Relaxed structures: BaCu3O4

In BaCu3O4, one Cu atom in 12 (site 1 of 2) was replaced by Mg, Ti or V. All runs used one cell of 32 atoms, in which the atoms and the lattice relaxed.

Mg substituting for Cu (site 1 of 2) in BaCu3O4 (Cmmm), 1 in 12, spin-polarized, relaxed in PBEsol:
{"group": "Fmmm", "cell": {"a": 7.822, "b": 11.024, "c": 21.877}, "sites": [["Ba", "8d", 0.25, 0, 0.25], ["Ba", "8e", 0.25, 0.25, 0], ["Cu", "4b", 0, 0, 0.5], ["Cu", "8c", 0, 0.25, 0.25], ["Cu", "8i", 0, 0, 0.1266], ["Cu", "8i", 0, 0, 0.3737], ["Cu", "16m", 0, 0.2496, 0.1237], ["Mg", "4a", 0, 0, 0], ["O", "16m", 0, 0.1213, 0.4361], ["O", "16m", 0, 0.1238, 0.0645], ["O", "16m", 0, 0.1277, 0.1865], ["O", "16m", 0, 0.1287, 0.3152]]}

Mg substituting for Cu (site 1 of 2) in BaCu3O4 (Cmmm), 1 in 12, spin-polarized, relaxed in r2SCAN (doubtful):
{"group": "Fmmm", "cell": {"a": 7.879, "b": 11.076, "c": 21.961}, "sites": [["Ba", "8d", 0.25, 0, 0.25], ["Ba", "8e", 0.25, 0.25, 0], ["Cu", "4b", 0, 0, 0.5], ["Cu", "8c", 0, 0.25, 0.25], ["Cu", "8i", 0, 0, 0.1267], ["Cu", "8i", 0, 0, 0.3737], ["Cu", "16m", 0, 0.2498, 0.1238], ["Mg", "4a", 0, 0, 0], ["O", "16m", 0, 0.1207, 0.4363], ["O", "16m", 0, 0.1227, 0.0646], ["O", "16m", 0, 0.1284, 0.1868], ["O", "16m", 0, 0.1293, 0.3144]]}

Ti substituting for Cu (site 1 of 2) in BaCu3O4 (Cmmm), 1 in 12, spin-polarized, relaxed in PBEsol:
{"group": "Fmmm", "cell": {"a": 7.871, "b": 11.062, "c": 21.853}, "sites": [["Ba", "8d", 0.25, 0, 0.25], ["Ba", "8e", 0.25, 0.25, 0], ["Cu", "4b", 0, 0, 0.5], ["Cu", "8c", 0, 0.25, 0.25], ["Cu", "8i", 0, 0, 0.1277], ["Cu", "8i", 0, 0, 0.3741], ["Cu", "16m", 0, 0.2497, 0.1238], ["O", "16m", 0, 0.1221, 0.4365], ["O", "16m", 0, 0.1226, 0.0615], ["O", "16m", 0, 0.1274, 0.3153], ["O", "16m", 0, 0.1285, 0.1868], ["Ti", "4a", 0, 0, 0]]}

V substituting for Cu (site 1 of 2) in BaCu3O4 (Cmmm), 1 in 12, spin-polarized, relaxed in PBEsol:
{"group": "Fmmm", "cell": {"a": 7.904, "b": 11.01, "c": 21.825}, "sites": [["Ba", "8d", 0.25, 0, 0.25], ["Ba", "8e", 0.25, 0.25, 0], ["Cu", "4b", 0, 0, 0.5], ["Cu", "8c", 0, 0.25, 0.25], ["Cu", "8i", 0, 0, 0.1276], ["Cu", "8i", 0, 0, 0.3742], ["Cu", "16m", 0, 0.2489, 0.1232], ["O", "16m", 0, 0.119, 0.0593], ["O", "16m", 0, 0.1229, 0.4364], ["O", "16m", 0, 0.1273, 0.3151], ["O", "16m", 0, 0.1284, 0.1865], ["V", "4a", 0, 0, 0]]}

V substituting for Cu (site 1 of 2) in BaCu3O4 (Cmmm), 1 in 12, spin-polarized, relaxed in r2SCAN (doubtful):
{"group": "Fmmm", "cell": {"a": 7.9, "b": 11.079, "c": 22.02}, "sites": [["Ba", "8d", 0.25, 0, 0.25], ["Ba", "8e", 0.25, 0.25, 0], ["Cu", "4b", 0, 0, 0.5], ["Cu", "8c", 0, 0.25, 0.25], ["Cu", "8i", 0, 0, 0.1277], ["Cu", "8i", 0, 0, 0.374], ["Cu", "16m", 0, 0.2495, 0.3761], ["O", "16m", 0, 0.12, 0.062], ["O", "16m", 0, 0.1222, 0.4367], ["O", "16m", 0, 0.1284, 0.3146], ["O", "16m", 0, 0.1285, 0.1859], ["V", "4a", 0, 0, 0]]}
